Relaxed structures: Pb4SSeTe2

Biaxial strain was applied to Pb4SSeTe2 in the (010) plane. Positive strain is tensile. Indices refer to the conventional cell of the ordered crystal (Pmm2). The atoms and the rest of the lattice relaxed, so that the only stress is the imposed one.

Pb4SSeTe2 (Pmm2), -1.6% biaxial strain in the (010) plane, relaxed in r2SCAN (VASP):
{"group": "Pmm2", "cell": {"a": 4.368, "b": 6.377, "c": 8.773}, "sites": [["Pb", "1a", 0, 0, 0.0238], ["Pb", "1a", 0, 0, 0.4824], ["Pb", "1d", 0.5, 0.5, 0.2606], ["Pb", "1d", 0.5, 0.5, 0.735], ["S", "1c", 0.5, 0, 0.2525], ["Se", "1b", 0, 0.5, 0.4963], ["Te", "1b", 0, 0.5, 0.999], ["Te", "1c", 0.5, 0, 0.7505]]}

Pb4SSeTe2 (Pmm2), -1.6% biaxial strain in the (010) plane, relaxed in PBEsol (Quantum ESPRESSO):
{"group": "Pmm2", "cell": {"a": 4.31, "b": 6.28, "c": 8.64}, "sites": [["Pb", "1a", 0, 0, 0.0253], ["Pb", "1a", 0, 0, 0.4833], ["Pb", "1d", 0.5, 0.5, 0.2593], ["Pb", "1d", 0.5, 0.5, 0.7337], ["S", "1c", 0.5, 0, 0.2532], ["Se", "1b", 0, 0.5, 0.4957], ["Te", "1b", 0, 0.5, 0.9972], ["Te", "1c", 0.5, 0, 0.7523]]}

Pb4SSeTe2 (Pmm2), -1.6% biaxial strain in the (010) plane, relaxed in PBE (VASP):
{"group": "Pmm2", "cell": {"a": 4.384, "b": 6.403, "c": 8.811}, "sites": [["Pb", "1a", 0, 0, 0.0248], ["Pb", "1a", 0, 0, 0.4825], ["Pb", "1d", 0.5, 0.5, 0.26], ["Pb", "1d", 0.5, 0.5, 0.7342], ["S", "1c", 0.5, 0, 0.2531], ["Se", "1b", 0, 0.5, 0.4958], ["Te", "1b", 0, 0.5, 0.9982], ["Te", "1c", 0.5, 0, 0.7513]]}

Pb4SSeTe2 (Pmm2), -0.8% biaxial strain in the (010) plane, relaxed in r2SCAN (VASP):
{"group": "Pmm2", "cell": {"a": 4.404, "b": 6.369, "c": 8.845}, "sites": [["Pb", "1a", 0, 0, 0.0248], ["Pb", "1a", 0, 0, 0.4833], ["Pb", "1d", 0.5, 0.5, 0.2603], ["Pb", "1d", 0.5, 0.5, 0.7348], ["S", "1c", 0.5, 0, 0.2521], ["Se", "1b", 0, 0.5, 0.4958], ["Te", "1b", 0, 0.5, 0.9987], ["Te", "1c", 0.5, 0, 0.7501]]}

Pb4SSeTe2 (Pmm2), -0.8% biaxial strain in the (010) plane, relaxed in PBEsol (Quantum ESPRESSO):
{"group": "Pmm2", "cell": {"a": 4.345, "b": 6.274, "c": 8.71}, "sites": [["Pb", "1a", 0, 0, 0.026], ["Pb", "1a", 0, 0, 0.4841], ["Pb", "1d", 0.5, 0.5, 0.2589], ["Pb", "1d", 0.5, 0.5, 0.7334], ["S", "1c", 0.5, 0, 0.2532], ["Se", "1b", 0, 0.5, 0.4953], ["Te", "1b", 0, 0.5, 0.9968], ["Te", "1c", 0.5, 0, 0.7523]]}

Pb4SSeTe2 (Pmm2), -0.8% biaxial strain in the (010) plane, relaxed in PBE (VASP):
{"group": "Pmm2", "cell": {"a": 4.42, "b": 6.395, "c": 8.883}, "sites": [["Pb", "1a", 0, 0, 0.0259], ["Pb", "1a", 0, 0, 0.4836], ["Pb", "1d", 0.5, 0.5, 0.2597], ["Pb", "1d", 0.5, 0.5, 0.734], ["S", "1c", 0.5, 0, 0.2527], ["Se", "1b", 0, 0.5, 0.4953], ["Te", "1b", 0, 0.5, 0.9978], ["Te", "1c", 0.5, 0, 0.751]]}

Pb4SSeTe2 (Pmm2), +0.8% biaxial strain in the (010) plane, relaxed in r2SCAN (VASP):
{"group": "Pmm2", "cell": {"a": 4.475, "b": 6.354, "c": 8.987}, "sites": [["Pb", "1a", 0, 0, 0.0351], ["Pb", "1a", 0, 0, 0.4925], ["Pb", "1d", 0.5, 0.5, 0.2616], ["Pb", "1d", 0.5, 0.5, 0.7372], ["S", "1c", 0.5, 0, 0.2449], ["Se", "1b", 0, 0.5, 0.4909], ["Te", "1b", 0, 0.5, 0.9941], ["Te", "1c", 0.5, 0, 0.7437]]}

Pb4SSeTe2 (Pmm2), +0.8% biaxial strain in the (010) plane, relaxed in PBEsol (Quantum ESPRESSO):
{"group": "Pmm2", "cell": {"a": 4.415, "b": 6.262, "c": 8.85}, "sites": [["Pb", "1a", 0, 0, 0.0306], ["Pb", "1a", 0, 0, 0.4885], ["Pb", "1d", 0.5, 0.5, 0.2581], ["Pb", "1d", 0.5, 0.5, 0.7328], ["S", "1c", 0.5, 0, 0.2513], ["Se", "1b", 0, 0.5, 0.4931], ["Te", "1b", 0, 0.5, 0.9946], ["Te", "1c", 0.5, 0, 0.751]]}

Pb4SSeTe2 (Pmm2), +0.8% biaxial strain in the (010) plane, relaxed in PBE (VASP):
{"group": "Pmm2", "cell": {"a": 4.491, "b": 6.378, "c": 9.026}, "sites": [["Pb", "1a", 0, 0, 0.0349], ["Pb", "1a", 0, 0, 0.4917], ["Pb", "1d", 0.5, 0.5, 0.2603], ["Pb", "1d", 0.5, 0.5, 0.7353], ["S", "1c", 0.5, 0, 0.2469], ["Se", "1b", 0, 0.5, 0.4911], ["Te", "1b", 0, 0.5, 0.9939], ["Te", "1c", 0.5, 0, 0.7459]]}

Pb4SSeTe2 (Pmm2), +1.6% biaxial strain in the (010) plane, relaxed in r2SCAN (VASP):
{"group": "Pmm2", "cell": {"a": 4.51, "b": 6.346, "c": 9.059}, "sites": [["Pb", "1a", 0, 0, 0.0388], ["Pb", "1a", 0, 0, 0.4952], ["Pb", "1d", 0.5, 0.5, 0.2649], ["Pb", "1d", 0.5, 0.5, 0.7416], ["S", "1c", 0.5, 0, 0.2418], ["Se", "1b", 0, 0.5, 0.487], ["Te", "1b", 0, 0.5, 0.9909], ["Te", "1c", 0.5, 0, 0.7399]]}

Pb4SSeTe2 (Pmm2), +1.6% biaxial strain in the (010) plane, relaxed in PBEsol (Quantum ESPRESSO):
{"group": "Pmm2", "cell": {"a": 4.45, "b": 6.256, "c": 8.921}, "sites": [["Pb", "1a", 0, 0, 0.0353], ["Pb", "1a", 0, 0, 0.4927], ["Pb", "1d", 0.5, 0.5, 0.2595], ["Pb", "1d", 0.5, 0.5, 0.7345], ["S", "1c", 0.5, 0, 0.2477], ["Se", "1b", 0, 0.5, 0.4907], ["Te", "1b", 0, 0.5, 0.9923], ["Te", "1c", 0.5, 0, 0.7474]]}

Pb4SSeTe2 (Pmm2), +1.6% biaxial strain in the (010) plane, relaxed in PBE (VASP):
{"group": "Pmm2", "cell": {"a": 4.527, "b": 6.37, "c": 9.098}, "sites": [["Pb", "1a", 0, 0, 0.0387], ["Pb", "1a", 0, 0, 0.4949], ["Pb", "1d", 0.5, 0.5, 0.2626], ["Pb", "1d", 0.5, 0.5, 0.7384], ["S", "1c", 0.5, 0, 0.2438], ["Se", "1b", 0, 0.5, 0.488], ["Te", "1b", 0, 0.5, 0.9913], ["Te", "1c", 0.5, 0, 0.7423]]}

Pb4SSeTe2 (Pmm2), +1.6% biaxial strain in the (010) plane, other dimensions held, relaxed in r2SCAN (VASP):
{"group": "Pmm2", "cell": {"a": 4.51, "b": 6.363, "c": 9.059}, "sites": [["Pb", "1a", 0, 0, 0.0387], ["Pb", "1a", 0, 0, 0.4952], ["Pb", "1d", 0.5, 0.5, 0.2647], ["Pb", "1d", 0.5, 0.5, 0.7413], ["S", "1c", 0.5, 0, 0.2417], ["Se", "1b", 0, 0.5, 0.4872], ["Te", "1b", 0, 0.5, 0.9912], ["Te", "1c", 0.5, 0, 0.7399]]}

Pb4SSeTe2 (Pmm2), +1.6% biaxial strain in the (010) plane, other dimensions held, relaxed in PBEsol (Quantum ESPRESSO):
{"group": "Pmm2", "cell": {"a": 4.45, "b": 6.267, "c": 8.921}, "sites": [["Pb", "1a", 0, 0, 0.0348], ["Pb", "1a", 0, 0, 0.4922], ["Pb", "1d", 0.5, 0.5, 0.2594], ["Pb", "1d", 0.5, 0.5, 0.7345], ["S", "1c", 0.5, 0, 0.2478], ["Se", "1b", 0, 0.5, 0.491], ["Te", "1b", 0, 0.5, 0.9927], ["Te", "1c", 0.5, 0, 0.7476]]}

Pb4SSeTe2 (Pmm2), +1.6% biaxial strain in the (010) plane, other dimensions held, relaxed in PBE (VASP):
{"group": "Pmm2", "cell": {"a": 4.527, "b": 6.386, "c": 9.098}, "sites": [["Pb", "1a", 0, 0, 0.0387], ["Pb", "1a", 0, 0, 0.4947], ["Pb", "1d", 0.5, 0.5, 0.2629], ["Pb", "1d", 0.5, 0.5, 0.7387], ["S", "1c", 0.5, 0, 0.2436], ["Se", "1b", 0, 0.5, 0.488], ["Te", "1b", 0, 0.5, 0.9914], ["Te", "1c", 0.5, 0, 0.742]]}
